Relaxed structures: Zr2SSe2Te

Sheets with different numbers of (100) layers were taken from layered Zr2SSe2Te, stacked as in the bulk. Indices refer to the conventional cell of the ordered crystal (Pm). Each sheet stands free in vacuum, and its atoms and in-plane lattice relaxed.

Zr2SSe2Te (Pm), relaxed in PBE+D3(BJ) (GPAW):
{"group": "Pm", "cell": {"a": 6.215, "b": 3.727, "c": 6.476, "beta": 90.63}, "sites": [["S", "1b", 0.2273, 0.5, 0.6694], ["Se", "1a", 0.7341, 0, 0.8299], ["Se", "1b", 0.7465, 0.5, 0.3302], ["Te", "1a", 0.2982, 0, 0.1692], ["Zr", "1a", 0.0027, 0, 0.5082], ["Zr", "1b", 0.9911, 0.5, 0.9931]]}

A sheet of Zr2SSe2Te (Pm), 1 layer, relaxed in PBE+D3(BJ) (GPAW):
6
Lattice="3.7449 0 0 0 6.5018 0 0 0 16.5131" pbc="T T F"
Se 0 1.066 6.527
Se 1.872 4.355 6.565
Zr 1.872 0.039 8.112
Zr 0 3.207 8.149
S 1.872 2.177 9.53
Te 0 5.41 10.043

A sheet of Zr2SSe2Te (Pm), 2 layers, relaxed in PBE+D3(BJ) (GPAW):
12
Lattice="3.7367 0 0 0 6.4861 0 0 0 22.7534" pbc="T T F"
Se 0 1.077 6.503
Se 1.868 4.336 6.559
Zr 1.868 0.043 8.093
Zr 0 3.196 8.149
S 1.868 2.165 9.546
Te 0 5.407 10.001
Se 0 1.14 12.765
Se 1.868 4.406 12.825
Zr 1.868 0.11 14.355
Zr 0 3.265 14.411
S 1.868 2.238 15.791
Te 0 5.472 16.294
